Relaxed structures: MgTe

In MgTe, one Te atom in 18 was replaced by Si or Ge. All runs used one cell of 36 atoms, in which the atoms and the lattice relaxed.

MgTe (P63mc), relaxed in PBE0:
{"group": "P6_3mc", "cell": {"a": 4.576, "c": 7.445}, "sites": [["Mg", "2b", "1/3", "2/3", 0.4967], ["Te", "2b", "1/3", "2/3", 0.8733]]}

Si substituting for Te in MgTe (P63mc), 1 in 18, spin-polarized, relaxed in r2SCAN:
{"group": "R3m", "cell": {"a": 13.731, "c": 22.24}, "sites": [["Mg", "3a", 0, 0, 0.22], ["Mg", "3a", 0, 0, 0.5551], ["Mg", "3a", 0, 0, 0.8915], ["Mg", "9b", 0.2181, 0.1091, 0.0508], ["Mg", "9b", 0.2215, 0.1108, 0.7226], ["Mg", "9b", 0.2218, 0.1109, 0.3874], ["Mg", "18c", 0.0005, 0.3319, 0.2209], ["Si", "3a", 0, 0, 0.0181], ["Te", "3a", 0, 0, 0.3459], ["Te", "3a", 0, 0, 0.681], ["Te", "9b", 0.2214, 0.1107, 0.8491], ["Te", "9b", 0.2215, 0.1107, 0.1779], ["Te", "9b", 0.2216, 0.1108, 0.5132], ["Te", "18c", 0.0002, 0.3345, 0.0134]]}

Si substituting for Te in MgTe (P63mc), 1 in 18, spin-polarized, relaxed in PBEsol:
{"group": "R3m", "cell": {"a": 13.691, "c": 22.073}, "sites": [["Mg", "3a", 0, 0, 0.2193], ["Mg", "3a", 0, 0, 0.5551], ["Mg", "3a", 0, 0, 0.8931], ["Mg", "9b", 0.2178, 0.1089, 0.0498], ["Mg", "9b", 0.2213, 0.1107, 0.723], ["Mg", "9b", 0.2216, 0.1108, 0.3871], ["Mg", "18c", 0.0006, 0.3317, 0.2206], ["Si", "3a", 0, 0, 0.0187], ["Te", "3a", 0, 0, 0.3456], ["Te", "3a", 0, 0, 0.6813], ["Te", "9b", 0.2211, 0.1106, 0.8499], ["Te", "9b", 0.2214, 0.1107, 0.5133], ["Te", "9b", 0.2215, 0.1107, 0.1775], ["Te", "18c", 0.0002, 0.3348, 0.0136]]}

Si substituting for Te in MgTe (P63mc), 1 in 18, spin-polarized, relaxed in r2SCAN+rVV10:
{"group": "R3m", "cell": {"a": 13.677, "c": 22.153}, "sites": [["Mg", "3a", 0, 0, 0.2198], ["Mg", "3a", 0, 0, 0.5552], ["Mg", "3a", 0, 0, 0.8919], ["Mg", "9b", 0.2182, 0.1091, 0.0506], ["Mg", "9b", 0.2214, 0.1107, 0.7228], ["Mg", "9b", 0.2217, 0.1109, 0.3874], ["Mg", "18c", 0.0005, 0.3318, 0.2208], ["Si", "3a", 0, 0, 0.0182], ["Te", "3a", 0, 0, 0.3457], ["Te", "3a", 0, 0, 0.681], ["Te", "9b", 0.2213, 0.1107, 0.8493], ["Te", "9b", 0.2215, 0.1107, 0.5132], ["Te", "9b", 0.2215, 0.1108, 0.1777], ["Te", "18c", 0.0002, 0.3347, 0.0134]]}

Si substituting for Te in MgTe (P63mc), 1 in 18, spin-polarized, relaxed in HSE06:
{"group": "R3m", "cell": {"a": 13.736, "c": 22.213}, "sites": [["Mg", "3a", 0, 0, 0.22], ["Mg", "3a", 0, 0, 0.5551], ["Mg", "3a", 0, 0, 0.8904], ["Mg", "9b", 0.2188, 0.1094, 0.0508], ["Mg", "9b", 0.2217, 0.1108, 0.7225], ["Mg", "9b", 0.2217, 0.1109, 0.3874], ["Mg", "18c", 0.0005, 0.3318, 0.2209], ["Si", "3a", 0, 0, 0.0179], ["Te", "3a", 0, 0, 0.346], ["Te", "3a", 0, 0, 0.6812], ["Te", "9b", 0.2214, 0.1107, 0.178], ["Te", "9b", 0.2216, 0.1108, 0.5134], ["Te", "9b", 0.2217, 0.1108, 0.8492], ["Te", "18c", 0.0003, 0.3346, 0.0134]]}

Ge substituting for Te in MgTe (P63mc), 1 in 18, spin-polarized, relaxed in r2SCAN:
{"group": "R3m", "cell": {"a": 13.736, "c": 22.247}, "sites": [["Ge", "3a", 0, 0, 0.0184], ["Mg", "3a", 0, 0, 0.22], ["Mg", "3a", 0, 0, 0.555], ["Mg", "3a", 0, 0, 0.8909], ["Mg", "9b", 0.2191, 0.1096, 0.051], ["Mg", "9b", 0.2216, 0.1108, 0.7225], ["Mg", "9b", 0.2217, 0.1109, 0.3874], ["Mg", "18c", 0.0005, 0.332, 0.2209], ["Te", "3a", 0, 0, 0.3459], ["Te", "3a", 0, 0, 0.6809], ["Te", "9b", 0.2215, 0.1108, 0.849], ["Te", "9b", 0.2216, 0.1108, 0.178], ["Te", "9b", 0.2216, 0.1108, 0.5132], ["Te", "18c", 0.0003, 0.3346, 0.0133]]}

Ge substituting for Te in MgTe (P63mc), 1 in 18, spin-polarized, relaxed in PBEsol:
{"group": "R3m", "cell": {"a": 13.697, "c": 22.083}, "sites": [["Ge", "3a", 0, 0, 0.0188], ["Mg", "3a", 0, 0, 0.2193], ["Mg", "3a", 0, 0, 0.5551], ["Mg", "3a", 0, 0, 0.8922], ["Mg", "9b", 0.2191, 0.1096, 0.0501], ["Mg", "9b", 0.2214, 0.1107, 0.7229], ["Mg", "9b", 0.2215, 0.1108, 0.3872], ["Mg", "18c", 0.0006, 0.3318, 0.2206], ["Te", "3a", 0, 0, 0.3456], ["Te", "3a", 0, 0, 0.6814], ["Te", "9b", 0.2214, 0.1107, 0.5133], ["Te", "9b", 0.2214, 0.1107, 0.8497], ["Te", "9b", 0.2216, 0.1108, 0.1777], ["Te", "18c", 0.0003, 0.335, 0.0135]]}

Ge substituting for Te in MgTe (P63mc), 1 in 18, spin-polarized, relaxed in r2SCAN+rVV10:
{"group": "R3m", "cell": {"a": 13.682, "c": 22.156}, "sites": [["Ge", "3a", 0, 0, 0.0186], ["Mg", "3a", 0, 0, 0.2198], ["Mg", "3a", 0, 0, 0.5551], ["Mg", "3a", 0, 0, 0.8914], ["Mg", "9b", 0.2193, 0.1096, 0.0508], ["Mg", "9b", 0.2215, 0.1107, 0.7228], ["Mg", "9b", 0.2217, 0.1108, 0.3874], ["Mg", "18c", 0.0005, 0.3319, 0.2208], ["Te", "3a", 0, 0, 0.3457], ["Te", "3a", 0, 0, 0.681], ["Te", "9b", 0.2214, 0.1107, 0.8492], ["Te", "9b", 0.2215, 0.1108, 0.5132], ["Te", "9b", 0.2216, 0.1108, 0.1778], ["Te", "18c", 0.0003, 0.3348, 0.0133]]}

Ge substituting for Te in MgTe (P63mc), 1 in 18, spin-polarized, relaxed in HSE06:
{"group": "R3m", "cell": {"a": 13.743, "c": 22.224}, "sites": [["Ge", "3a", 0, 0, 0.0183], ["Mg", "3a", 0, 0, 0.2199], ["Mg", "3a", 0, 0, 0.555], ["Mg", "3a", 0, 0, 0.8895], ["Mg", "9b", 0.2204, 0.1102, 0.0512], ["Mg", "9b", 0.2217, 0.1108, 0.3875], ["Mg", "9b", 0.2217, 0.1109, 0.7223], ["Mg", "18c", 0.0005, 0.3319, 0.2209], ["Te", "3a", 0, 0, 0.346], ["Te", "3a", 0, 0, 0.6811], ["Te", "9b", 0.2216, 0.1108, 0.5134], ["Te", "9b", 0.2216, 0.1108, 0.1782], ["Te", "9b", 0.2219, 0.111, 0.8489], ["Te", "18c", 0.0004, 0.3348, 0.0134]]}
